Relaxed structures: SiGe5N8

In SiGe5N8, every N atom was replaced by P, As or Sb. Each began in the structure of SiGe5N8, and the atoms and the lattice relaxed within its symmetry.

SiGe5N8 (Cc), relaxed in r2SCAN+D3(BJ)-ATM (our DFT code):
{"group": "Cc", "cell": {"a": 8.132, "b": 14.007, "c": 5.876, "beta": 90.11}, "sites": [["Ge", "4a", 0.0305, 0.4596, 0.0019], ["Ge", "4a", 0.1726, 0.256, 0.0011], ["Ge", "4a", 0.2091, 0.0406, 0.2038], ["Ge", "4a", 0.2945, 0.2151, 0.5013], ["Ge", "4a", 0.3358, 0.4176, 0.7064], ["N", "4a", 0.1345, 0.4746, 0.7278], ["N", "4a", 0.1403, 0.1949, 0.7253], ["N", "4a", 0.2128, 0.1708, 0.2295], ["N", "4a", 0.3201, 0.0019, 0.9539], ["N", "4a", 0.3426, 0.3433, 0.9681], ["N", "4a", 0.3504, 0.3417, 0.4526], ["N", "4a", 0.4982, 0.1664, 0.571], ["N", "4a", 0.4998, 0.4923, 0.2044], ["Si", "4a", 0.4588, 0.371, 0.2065]]}

SiGe5N8 (Cc), relaxed in HSE12 (our DFT code):
{"group": "Cc", "cell": {"a": 8.122, "b": 13.996, "c": 5.868, "beta": 90.12}, "sites": [["Ge", "4a", 0.1643, 0.0824, 0.793], ["Ge", "4a", 0.2055, 0.2851, 0.9995], ["Ge", "4a", 0.291, 0.4594, 0.2954], ["Ge", "4a", 0.3276, 0.2441, 0.4994], ["Ge", "4a", 0.4693, 0.0405, 0.4986], ["N", "4a", 0.0003, 0.0076, 0.2947], ["N", "4a", 0.0018, 0.3336, 0.9337], ["N", "4a", 0.1488, 0.1585, 0.046], ["N", "4a", 0.1582, 0.1564, 0.531], ["N", "4a", 0.1804, 0.4992, 0.5443], ["N", "4a", 0.2875, 0.3292, 0.271], ["N", "4a", 0.359, 0.3055, 0.7749], ["N", "4a", 0.3652, 0.0248, 0.7722], ["Si", "4a", 0.0412, 0.1289, 0.2929]]}

SiGe5N8 (Cc), relaxed in HSE06 (our DFT code):
{"group": "Cc", "cell": {"a": 8.141, "b": 14.028, "c": 5.882, "beta": 90.12}, "sites": [["Ge", "4a", 0.1642, 0.0824, 0.793], ["Ge", "4a", 0.2055, 0.2852, 0.9995], ["Ge", "4a", 0.291, 0.4595, 0.2955], ["Ge", "4a", 0.3277, 0.2441, 0.4995], ["Ge", "4a", 0.4692, 0.0406, 0.4986], ["N", "4a", 0.0003, 0.0076, 0.2948], ["N", "4a", 0.0018, 0.3336, 0.9328], ["N", "4a", 0.1488, 0.1586, 0.0462], ["N", "4a", 0.1582, 0.1564, 0.531], ["N", "4a", 0.1802, 0.4991, 0.5444], ["N", "4a", 0.2876, 0.3293, 0.271], ["N", "4a", 0.3592, 0.3054, 0.775], ["N", "4a", 0.3652, 0.0249, 0.7723], ["Si", "4a", 0.0413, 0.1289, 0.2929]]}

SiGe5N8 (Cc), relaxed in LDA (CP2K):
{"group": "Cc", "cell": {"a": 8.06, "b": 13.902, "c": 5.828, "beta": 90.09}, "sites": [["Ge", "4a", 0.165, 0.0825, 0.7942], ["Ge", "4a", 0.2053, 0.2855, 0.999], ["Ge", "4a", 0.2906, 0.4592, 0.296], ["Ge", "4a", 0.3278, 0.2444, 0.4988], ["Ge", "4a", 0.4689, 0.0408, 0.4978], ["N", "4a", 0.0002, 0.0068, 0.2959], ["N", "4a", 0.0014, 0.3335, 0.9321], ["N", "4a", 0.1491, 0.159, 0.046], ["N", "4a", 0.1592, 0.1563, 0.5324], ["N", "4a", 0.1804, 0.5, 0.5441], ["N", "4a", 0.2872, 0.3293, 0.2707], ["N", "4a", 0.3583, 0.3057, 0.7742], ["N", "4a", 0.3652, 0.0246, 0.7715], ["Si", "4a", 0.0414, 0.1286, 0.2939]]}

SiGe5P8 (Cc), relaxed in r2SCAN (our DFT code):
{"group": "Cc", "cell": {"a": 9.993, "b": 16.913, "c": 7.175, "beta": 90.54}, "sites": [["Ge", "4a", 0.0279, 0.4608, 0.0059], ["Ge", "4a", 0.175, 0.2607, 0.0189], ["Ge", "4a", 0.2153, 0.0367, 0.2044], ["Ge", "4a", 0.3043, 0.2146, 0.5108], ["Ge", "4a", 0.3404, 0.4135, 0.7116], ["P", "4a", 0.0026, 0.3368, 0.1487], ["P", "4a", 0.1106, 0.4389, 0.7095], ["P", "4a", 0.1652, 0.1788, 0.7629], ["P", "4a", 0.1712, 0.168, 0.2698], ["P", "4a", 0.3039, 0.3483, 0.4252], ["P", "4a", 0.3384, 0.0357, 0.9273], ["P", "4a", 0.3846, 0.3112, 0.9366], ["P", "4a", 0.4995, 0.4927, 0.1172], ["Si", "4a", 0.4612, 0.3666, 0.2046]]}

SiGe5P8 (Cc), relaxed in HSE06 (our DFT code):
{"group": "Cc", "cell": {"a": 9.98, "b": 16.886, "c": 7.138, "beta": 90.54}, "sites": [["Ge", "4a", 0.0276, 0.4605, 0.0066], ["Ge", "4a", 0.1743, 0.2609, 0.0196], ["Ge", "4a", 0.2151, 0.0369, 0.2036], ["Ge", "4a", 0.3044, 0.2146, 0.5118], ["Ge", "4a", 0.3412, 0.4138, 0.712], ["P", "4a", 0.0022, 0.3367, 0.1503], ["P", "4a", 0.1113, 0.439, 0.7094], ["P", "4a", 0.1663, 0.1776, 0.7646], ["P", "4a", 0.17, 0.1681, 0.271], ["P", "4a", 0.3033, 0.3483, 0.4246], ["P", "4a", 0.3389, 0.0358, 0.9257], ["P", "4a", 0.3842, 0.311, 0.9354], ["P", "4a", 0.4995, 0.4926, 0.1145], ["Si", "4a", 0.4615, 0.3665, 0.2042]]}

SiGe5Sb8 (Cc), relaxed in r2SCAN (our DFT code):
{"group": "Cc", "cell": {"a": 11.2, "b": 19.517, "c": 8.018, "beta": 90.36}, "sites": [["Ge", "4a", 0.1572, 0.0872, 0.8062], ["Ge", "4a", 0.2089, 0.2814, 0.9771], ["Ge", "4a", 0.2854, 0.4662, 0.2977], ["Ge", "4a", 0.3223, 0.2443, 0.4737], ["Ge", "4a", 0.4739, 0.0404, 0.4863], ["Sb", "4a", 0.0024, 0.3333, 0.855], ["Sb", "4a", 0.1032, 0.1904, 0.5832], ["Sb", "4a", 0.1584, 0.455, 0.5791], ["Sb", "4a", 0.231, 0.1462, 0.0935], ["Sb", "4a", 0.3287, 0.0021, 0.2283], ["Sb", "4a", 0.3364, 0.3358, 0.7204], ["Sb", "4a", 0.342, 0.3366, 0.2193], ["Sb", "4a", 0.4987, 0.4952, 0.9228], ["Si", "4a", 0.0515, 0.1263, 0.304]]}

SiGe5Sb8 (Cc), relaxed in PBEsol (our DFT code):
{"group": "Cc", "cell": {"a": 11.045, "b": 19.355, "c": 7.865, "beta": 90.88}, "sites": [["Ge", "4a", 0.1484, 0.0843, 0.8168], ["Ge", "4a", 0.2126, 0.2771, 0.9573], ["Ge", "4a", 0.2884, 0.4683, 0.3056], ["Ge", "4a", 0.3177, 0.2445, 0.4547], ["Ge", "4a", 0.4778, 0.0407, 0.4766], ["Sb", "4a", 0.0029, 0.332, 0.8345], ["Sb", "4a", 0.0998, 0.1914, 0.5962], ["Sb", "4a", 0.1584, 0.4499, 0.5897], ["Sb", "4a", 0.2364, 0.1416, 0.1082], ["Sb", "4a", 0.3268, 0.0002, 0.7211], ["Sb", "4a", 0.3407, 0.3368, 0.7059], ["Sb", "4a", 0.3415, 0.3393, 0.2045], ["Sb", "4a", 0.4963, 0.4935, 0.961], ["Si", "4a", 0.0523, 0.1231, 0.3145]]}

SiGe5Sb8 (Cc), relaxed in r2SCAN+D3(BJ)-ATM (our DFT code):
{"group": "Cc", "cell": {"a": 11.12, "b": 19.404, "c": 7.969, "beta": 90.42}, "sites": [["Ge", "4a", 0.0264, 0.4591, 0.0141], ["Ge", "4a", 0.1776, 0.2553, 0.0279], ["Ge", "4a", 0.2153, 0.0327, 0.2021], ["Ge", "4a", 0.2907, 0.2187, 0.5246], ["Ge", "4a", 0.3442, 0.4122, 0.6924], ["Sb", "4a", 0.0015, 0.0049, 0.5725], ["Sb", "4a", 0.1584, 0.1623, 0.282], ["Sb", "4a", 0.1621, 0.1639, 0.7807], ["Sb", "4a", 0.1724, 0.4986, 0.272], ["Sb", "4a", 0.2666, 0.3538, 0.4052], ["Sb", "4a", 0.3433, 0.0462, 0.921], ["Sb", "4a", 0.3971, 0.3084, 0.9156], ["Sb", "4a", 0.4976, 0.167, 0.6488], ["Si", "4a", 0.4468, 0.374, 0.1947]]}

SiGe5Sb8 (Cc), relaxed in HSE12 (our DFT code):
{"group": "Cc", "cell": {"a": 11.15, "b": 19.383, "c": 7.955, "beta": 90.1}, "sites": [["Ge", "4a", 0.0264, 0.4597, 0.0164], ["Ge", "4a", 0.1762, 0.2563, 0.0269], ["Ge", "4a", 0.2139, 0.034, 0.1993], ["Ge", "4a", 0.2937, 0.2174, 0.5226], ["Ge", "4a", 0.3425, 0.4119, 0.6935], ["Sb", "4a", 0.0004, 0.0046, 0.5758], ["Sb", "4a", 0.1587, 0.1633, 0.281], ["Sb", "4a", 0.163, 0.1648, 0.7794], ["Sb", "4a", 0.1718, 0.4984, 0.273], ["Sb", "4a", 0.2692, 0.3522, 0.4066], ["Sb", "4a", 0.3421, 0.044, 0.9171], ["Sb", "4a", 0.3957, 0.3086, 0.9161], ["Sb", "4a", 0.4978, 0.1662, 0.6504], ["Si", "4a", 0.4486, 0.3732, 0.1954]]}

SiGe5Sb8 (Cc), relaxed in HSE06 (our DFT code):
{"group": "Cc", "cell": {"a": 11.161, "b": 19.46, "c": 7.956, "beta": 90.29}, "sites": [["Ge", "4a", 0.1567, 0.0867, 0.8094], ["Ge", "4a", 0.2082, 0.2809, 0.9729], ["Ge", "4a", 0.2871, 0.4661, 0.301], ["Ge", "4a", 0.3216, 0.2437, 0.4691], ["Ge", "4a", 0.4751, 0.0404, 0.4815], ["Sb", "4a", 0.0024, 0.3332, 0.8484], ["Sb", "4a", 0.1014, 0.1903, 0.5879], ["Sb", "4a", 0.1591, 0.4546, 0.5843], ["Sb", "4a", 0.2319, 0.1458, 0.098], ["Sb", "4a", 0.3284, 0.0018, 0.2247], ["Sb", "4a", 0.337, 0.3356, 0.7167], ["Sb", "4a", 0.3417, 0.3369, 0.2158], ["Sb", "4a", 0.4989, 0.495, 0.9301], ["Si", "4a", 0.0506, 0.1259, 0.3068]]}

SiGe5Sb8 (Cc), relaxed in LDA (CP2K):
{"group": "Cc", "cell": {"a": 10.972, "b": 19.249, "c": 7.832, "beta": 90.82}, "sites": [["Ge", "4a", 0.0237, 0.4589, 0.0188], ["Ge", "4a", 0.1805, 0.2552, 0.0399], ["Ge", "4a", 0.2129, 0.0316, 0.1979], ["Ge", "4a", 0.2881, 0.2216, 0.5371], ["Ge", "4a", 0.3497, 0.4147, 0.6859], ["Sb", "4a", 0.0032, 0.0061, 0.5486], ["Sb", "4a", 0.1587, 0.1609, 0.2913], ["Sb", "4a", 0.1601, 0.1635, 0.7902], ["Sb", "4a", 0.173, 0.4998, 0.2758], ["Sb", "4a", 0.2639, 0.3573, 0.3964], ["Sb", "4a", 0.3424, 0.0492, 0.9153], ["Sb", "4a", 0.3998, 0.3086, 0.9075], ["Sb", "4a", 0.4972, 0.1676, 0.6603], ["Si", "4a", 0.4469, 0.3761, 0.1885]]}
